Relaxed structures: In2BSbAs2

Biaxial strain was applied to In2BSbAs2 in the (001) plane. Positive strain is tensile. Indices refer to the conventional cell of the ordered crystal (Imm2). The atoms and the rest of the lattice relaxed, so that the only stress is the imposed one.

In2BSbAs2 (Imm2), -0.75% biaxial strain in the (001) plane, relaxed in PBEsol (VASP):
{"group": "Imm2", "cell": {"a": 4.02, "b": 12.01, "c": 5.98}, "sites": [["As", "4d", 0, 0.3551, 0.036], ["B", "2b", 0, 0.5, 0.2239], ["In", "4d", 0, 0.1672, 0.2608], ["Sb", "2a", 0, 0, 0.9325]]}

In2BSbAs2 (Imm2), -1.5% biaxial strain in the (001) plane, relaxed in PBEsol (VASP):
{"group": "Imm2", "cell": {"a": 3.99, "b": 11.919, "c": 6.02}, "sites": [["As", "4d", 0, 0.3549, 0.0362], ["B", "2b", 0, 0.5, 0.2241], ["In", "4d", 0, 0.1667, 0.2607], ["Sb", "2a", 0, 0, 0.9322]]}

In2BSbAs2 (Imm2), -2.25% biaxial strain in the (001) plane, relaxed in PBEsol (VASP):
{"group": "Imm2", "cell": {"a": 3.959, "b": 11.829, "c": 6.059}, "sites": [["As", "4d", 0, 0.1454, 0.9636], ["B", "2a", 0, 0, 0.7758], ["In", "4d", 0, 0.3339, 0.7393], ["Sb", "2b", 0, 0.5, 0.0683]]}

In2BSbAs2 (Imm2), -2.25% biaxial strain in the (001) plane, other dimensions held, relaxed in PBEsol (VASP):
{"group": "Cm", "cell": {"a": 7.139, "b": 11.829, "c": 3.959, "beta": 123.68}, "sites": [["As", "4b", 0.036, 0.355, 0.036], ["B", "2a", 0.2253, 0.5, 0.2252], ["In", "4b", 0.2601, 0.167, 0.2602], ["Sb", "2a", 0.4325, 0.5, 0.9325]]}
